Relaxed structures: LaO

In LaO, every O atom was replaced by C or N. Each began in the structure of LaO, and the atoms and the lattice relaxed within its symmetry.

LaO (Fddd), relaxed in PBEsol (our DFT code):
{"group": "Fddd", "origin": 2, "cell": {"a": 7.759, "b": 8.993, "c": 11.203}, "sites": [["La", "16f", 0.125, 0.3316, 0.625], ["O", "16g", 0.125, 0.125, 0.4946]]}

LaO (Fddd), relaxed in optPBE-vdW (VASP):
{"group": "Fddd", "origin": 2, "cell": {"a": 7.913, "b": 9.061, "c": 11.297}, "sites": [["La", "16f", 0.125, 0.3338, 0.625], ["O", "16g", 0.125, 0.125, 0.4937]]}

LaO (Fddd), relaxed in r2SCAN (our DFT code):
{"group": "Fddd", "origin": 2, "cell": {"a": 7.833, "b": 9.195, "c": 11.27}, "sites": [["La", "16f", 0.125, 0.3292, 0.625], ["O", "16g", 0.125, 0.125, 0.4943]]}

LaO (Fddd), relaxed in LDA (CP2K):
{"group": "Fddd", "origin": 2, "cell": {"a": 7.741, "b": 8.891, "c": 11.198}, "sites": [["La", "16f", 0.125, 0.3337, 0.625], ["O", "16g", 0.125, 0.125, 0.4954]]}

LaC (I4/mmm), relaxed in PBEsol (our DFT code):
{"group": "I4/mmm", "cell": {"a": 4.019, "c": 4.809}, "sites": [["C", "2b", 0, 0, 0.5], ["La", "2a", 0, 0, 0]]}

LaC (I4/mmm), relaxed in optPBE-vdW (VASP):
{"group": "I4/mmm", "cell": {"a": 4.079, "c": 4.904}, "sites": [["C", "2b", 0, 0, 0.5], ["La", "2a", 0, 0, 0]]}

LaC (I4/mmm), relaxed in r2SCAN (our DFT code):
{"group": "I4/mmm", "cell": {"a": 4.102, "c": 4.817}, "sites": [["C", "2b", 0, 0, 0.5], ["La", "2a", 0, 0, 0]]}

LaC (I4/mmm), relaxed in LDA (CP2K):
{"group": "I4/mmm", "cell": {"a": 3.985, "c": 4.834}, "sites": [["C", "2b", 0, 0, 0.5], ["La", "2a", 0, 0, 0]]}

LaN (Fddd), held on the lattice of LaO, relaxed in PBEsol (our DFT code):
{"group": "Fddd", "origin": 2, "cell": {"a": 7.759, "b": 8.993, "c": 11.203}, "sites": [["La", "16f", 0.125, 0.3185, 0.625], ["N", "16g", 0.125, 0.125, 0.4887]]}

LaN (Fddd), held on the lattice of LaO, relaxed in optPBE-vdW (VASP):
{"group": "Fddd", "origin": 2, "cell": {"a": 7.913, "b": 9.061, "c": 11.297}, "sites": [["La", "16f", 0.125, 0.3189, 0.625], ["N", "16g", 0.125, 0.125, 0.4863]]}

LaN (Fddd), held on the lattice of LaO, relaxed in r2SCAN (our DFT code):
{"group": "Fddd", "origin": 2, "cell": {"a": 7.833, "b": 9.194, "c": 11.27}, "sites": [["La", "16f", 0.125, 0.3148, 0.625], ["N", "16g", 0.125, 0.125, 0.4868]]}

LaN (Fddd), held on the lattice of LaO, relaxed in LDA (CP2K):
{"group": "Fddd", "origin": 2, "cell": {"a": 7.742, "b": 8.888, "c": 11.197}, "sites": [["La", "16f", 0.125, 0.3209, 0.625], ["N", "16g", 0.125, 0.125, 0.4894]]}
